Relaxed structures: Mg3CdS4

In strained Mg3CdS4, one Cd atom in 4 was replaced by Cu or In. All runs used one cell of 32 atoms, in which the atoms and the lattice normal to the strained plane relaxed.

Mg3CdS4 (R3m), under -1.5% of biaxial strain in the (111) plane, relaxed in PBEsol (VASP):
{"group": "R3m", "cell": {"a": 7.929, "c": 9.99}, "sites": [["Cd", "3a", 0, 0, 0.4975], ["Mg", "9b", 0.0003, 0.5001, 0.4983], ["S", "3a", 0, 0, 0.2457], ["S", "9b", 0.1708, 0.3415, 0.5873]]}

Cu substituting for Cd in Mg3CdS4 (R3m), under -1.5% of biaxial strain in the (111) plane, 1 in 4, spin-polarized, relaxed in PBEsol (VASP):
{"group": "R3m", "cell": {"a": 15.858, "c": 9.883}, "sites": [["Cd", "9b", 0.1668, 0.3336, 0.582], ["Cu", "3a", 0, 0, 0.2467], ["Mg", "9b", 0.082, 0.1641, 0.9194], ["Mg", "9b", 0.1644, 0.0822, 0.5785], ["Mg", "18c", 0, 0.2463, 0.2488], ["S", "3a", 0, 0, 0.0143], ["S", "9b", 0.0812, 0.1624, 0.6722], ["S", "9b", 0.156, 0.078, 0.3308], ["S", "9b", 0.1674, 0.3348, 0.3272], ["S", "18c", 0.0057, 0.2541, 0.0026]]}

In substituting for Cd in Mg3CdS4 (R3m), under -1.5% of biaxial strain in the (111) plane, 1 in 4, spin-polarized, relaxed in PBEsol (VASP):
{"group": "R3m", "cell": {"a": 15.858, "c": 10.085}, "sites": [["Cd", "9b", 0.1673, 0.3345, 0.5801], ["In", "3a", 0, 0, 0.2404], ["Mg", "9b", 0.0846, 0.1692, 0.911], ["Mg", "9b", 0.1673, 0.0836, 0.5846], ["Mg", "18c", 0.0821, 0.4154, 0.9156], ["S", "3a", 0, 0, 0.9775], ["S", "9b", 0.0006, 0.5003, 0.9973], ["S", "9b", 0.082, 0.1639, 0.6691], ["S", "9b", 0.175, 0.0875, 0.3421], ["S", "18c", 0.0039, 0.2513, 0.006]]}
